Relaxed structures: WMo

In WMo, every W atom was replaced by Ti or Ta. Each began in the structure of WMo, and the atoms and the lattice relaxed within its symmetry.

TaMo (Pm-3m), relaxed in PBE (ABINIT):
{"group": "Pm-3m", "cell": {"a": 3.23}, "sites": [["Mo", "1a", 0, 0, 0], ["Ta", "1b", 0.5, 0.5, 0.5]]}

TiMo (Pm-3m), held on the lattice of WMo, relaxed in r2SCAN (VASP):
{"group": "Pm-3m", "cell": {"a": 3.163}, "sites": [["Mo", "1a", 0, 0, 0], ["Ti", "1b", 0.5, 0.5, 0.5]]}
